Relaxed structures: Al2SbBi

One point defect at a time was put into Al2SbBi: Al vacancy; Bi vacancy; Al-on-Bi antisite. The perfect cell has 32 atoms. Its lattice was held, and the atoms relaxed.

A neutral Al vacancy in Al2SbBi (P-4m2), 32-atom cell, relaxed in LDA (GPAW):
{"group": "Fmm2", "cell": {"a": 17.525, "b": 17.525, "c": 12.353}, "sites": [["Al", "4a", 0, 0, 0.0028], ["Al", "8b", 0.25, 0.25, 0.003], ["Al", "8c", 0, 0.2463, 0.5089], ["Al", "8d", 0.2434, 0, 0.4973], ["Al", "16e", 0.1204, 0.125, 0.7398], ["Al", "16e", 0.1248, 0.1177, 0.2523], ["Bi", "8d", 0.1025, 0, 0.3977], ["Bi", "8d", 0.1267, 0, 0.8724], ["Bi", "16e", 0.1233, 0.2489, 0.3731], ["Sb", "8c", 0, 0.1115, 0.6085], ["Sb", "8c", 0, 0.1249, 0.1274], ["Sb", "16e", 0.25, 0.1233, 0.1257]]}

A neutral Bi vacancy in Al2SbBi (P-4m2), 32-atom cell, relaxed in LDA (GPAW):
{"group": "I-42m", "cell": {"a": 12.392, "c": 12.353}, "sites": [["Al", "8i", 0.0804, 0.0804, 0.8653], ["Al", "8i", 0.1374, 0.1374, 0.3804], ["Al", "16j", 0.1244, 0.3678, 0.1282], ["Bi", "2b", 0, 0, 0.5], ["Bi", "4c", 0, 0.5, 0], ["Bi", "8i", 0.2232, 0.2232, 0.9927], ["Sb", "16j", 0.0011, 0.2463, 0.7445]]}

A neutral Al-on-Bi antisite in Al2SbBi (P-4m2), 32-atom cell, relaxed in LDA (GPAW):
{"group": "I-42m", "cell": {"a": 12.392, "c": 12.353}, "sites": [["Al", "2a", 0, 0, 0], ["Al", "8i", 0.1161, 0.1161, 0.8752], ["Al", "8i", 0.1262, 0.1262, 0.3719], ["Al", "16j", 0.1249, 0.3735, 0.1284], ["Bi", "2b", 0, 0, 0.5], ["Bi", "4c", 0, 0.5, 0], ["Bi", "8i", 0.2463, 0.2463, 0.9984], ["Sb", "16j", 0.0007, 0.2491, 0.7499]]}
